Trigonal ZrPbSi2O8 from first principles

This crystal was derived from SnGeSi2O8 (R3m; itself made from SiO2 by substitution) by replacing Sn by Zr, then replacing Ge by Pb.

We optimised the atoms and lattice with plane-wave PBE in VASP, keeping the symmetry. We then ran the hybrid HSE06@PBE (GPAW) on the result. For comparison we relaxed it with the machine-learned potential MACE-MPA-0.

Computing times, on virtual CPUs of a shared server
Method | k-points | One run
PBE (VASP) | 5×5×5 | not given
HSE06@PBE (GPAW) | 3×3×3 | 8.1 min on 6 CPUs
MACE-MPA-0 | n/a | under 1 s on 1 CPU
One run is the wall time to compute the 12-atom cell from scratch, at fixed geometry with those k-points, plus any analysis of its bands, orbitals and charges, which differs between methods.

A machine-learned potential finds that this structure, once disturbed, distorts and gains at least 60 meV per atom. Spin-orbit coupling is left out of the properties listed below, though the crystal holds Pb.

The crystal is trigonal (R3m). Its primitive cell in extended XYZ format, in Å:
12
Lattice="2.9464 5.1034 0 -2.9464 5.1034 0 0 -3.4022 9.6727" pbc="T T T"
O 0 6.804 0.462
O 1.607 5.877 3.046
O 0 8.66 3.046
O -1.607 5.877 3.046
O 0 0 5.21
O -1.33 4.17 7.977
O 0 1.867 7.977
O 1.33 4.17 7.977
Si 0 0 3.581
Si 0 3.402 8.498
Pb 0 0 7.224
Zr 0 6.804 2.412

Zr has 4 O at 1.95 to 1.96 Å; Si has 4 O at 1.62 to 1.64 Å; Pb has 4 O at 2.01 Å.

Band gap (eV): PBE gives 1.49, HSE06@PBE gives 3.29
Formation energy (eV/atom): PBE gives −2.269, MACE-MPA-0 gives −2.359
Volume per atom (Å³): PBE gives 24.24, MACE-MPA-0 gives 24.69
Harmonic-mean electron mass (m_e): PBE gives 0.804

In PBE the gap is direct; the valence edge is mainly O p; the conduction edge is mainly Pb s and O p.

At 0 K, MACE-MPA-0 finds it unstable, with imaginary vibration at the zone centre (down to 157i cm⁻¹).